Relaxed structures: Ta2Fe3Ni

In Ta2Fe3Ni, one Ta atom in 8 was replaced by Mo, Sn or W. All runs used one cell of 24 atoms, in which the atoms and the lattice relaxed.

Ta2Fe3Ni (R-3m), spin-polarized, relaxed in PBEsol:
{"group": "R-3m", "cell": {"a": 4.694, "c": 11.781}, "sites": [["Fe", "9d", 0, 0.5, 0.5], ["Ni", "3a", 0, 0, 0], ["Ta", "6c", 0, 0, 0.3773]]}

Mo substituting for Ta in Ta2Fe3Ni (R-3m), 1 in 8, spin-polarized, relaxed in PBEsol:
{"group": "R3m", "cell": {"a": 9.369, "c": 11.752}, "sites": [["Fe", "9b", 0.0834, 0.1668, 0.1667], ["Fe", "9b", 0.1663, 0.0832, 0.8338], ["Fe", "18c", 0.0001, 0.2502, 0.4994], ["Mo", "3a", 0, 0, 0.378], ["Ni", "3a", 0, 0, 0.9997], ["Ni", "9b", 0.1672, 0.3345, 0.3333], ["Ta", "3a", 0, 0, 0.6202], ["Ta", "9b", 0.1673, 0.3346, 0.7104], ["Ta", "9b", 0.1702, 0.3404, 0.9577]]}

Mo substituting for Ta in Ta2Fe3Ni (R-3m), 1 in 8, spin-polarized, relaxed in HSE06 (doubtful):
{"group": "R3m", "cell": {"a": 9.988, "c": 11.824}, "sites": [["Fe", "9b", 0.0833, 0.1666, 0.1671], ["Fe", "9b", 0.1666, 0.0833, 0.8336], ["Fe", "18c", 0, 0.2496, 0.4997], ["Mo", "3a", 0, 0, 0.3774], ["Ni", "3a", 0, 0, 0.0003], ["Ni", "9b", 0.0003, 0.5001, 0.9998], ["Ta", "3a", 0, 0, 0.6199], ["Ta", "9b", 0.0001, 0.5, 0.3759], ["Ta", "9b", 0.1693, 0.3385, 0.9583]]}

Sn substituting for Ta in Ta2Fe3Ni (R-3m), 1 in 8, spin-polarized, relaxed in PBEsol:
{"group": "R3m", "cell": {"a": 9.416, "c": 11.813}, "sites": [["Fe", "9b", 0.0839, 0.1678, 0.1661], ["Fe", "9b", 0.1651, 0.0825, 0.834], ["Fe", "18c", 0.001, 0.2531, 0.5004], ["Ni", "3a", 0, 0, 0.0007], ["Ni", "9b", 0.1704, 0.3407, 0.3336], ["Sn", "3a", 0, 0, 0.3755], ["Ta", "3a", 0, 0, 0.6211], ["Ta", "9b", 0.0018, 0.5009, 0.6228], ["Ta", "9b", 0.1668, 0.3336, 0.7103]]}

W substituting for Ta in Ta2Fe3Ni (R-3m), 1 in 8, spin-polarized, relaxed in PBEsol:
{"group": "R3m", "cell": {"a": 9.372, "c": 11.751}, "sites": [["Fe", "9b", 0.0833, 0.1666, 0.1671], ["Fe", "9b", 0.1664, 0.0832, 0.8337], ["Fe", "18c", 0.0001, 0.2495, 0.4992], ["Ni", "3a", 0, 0, 0.9998], ["Ni", "9b", 0.167, 0.334, 0.3332], ["Ta", "3a", 0, 0, 0.6214], ["Ta", "9b", 0.1674, 0.3347, 0.7104], ["Ta", "9b", 0.1696, 0.3392, 0.9573], ["W", "3a", 0, 0, 0.3783]]}

W substituting for Ta in Ta2Fe3Ni (R-3m), 1 in 8, spin-polarized, relaxed in HSE06 (doubtful):
{"group": "R3m", "cell": {"a": 9.985, "c": 11.831}, "sites": [["Fe", "9b", 0.0833, 0.1665, 0.167], ["Fe", "9b", 0.1667, "1/12", 0.8337], ["Fe", "18c", 0, 0.2495, 0.4997], ["Ni", "3a", 0, 0, 0.0003], ["Ni", "9b", 0.0008, 0.5004, 0.9998], ["Ta", "3a", 0, 0, 0.6204], ["Ta", "9b", 0.0003, 0.5001, 0.3758], ["Ta", "9b", 0.1694, 0.3388, 0.9585], ["W", "3a", 0, 0, 0.3773]]}
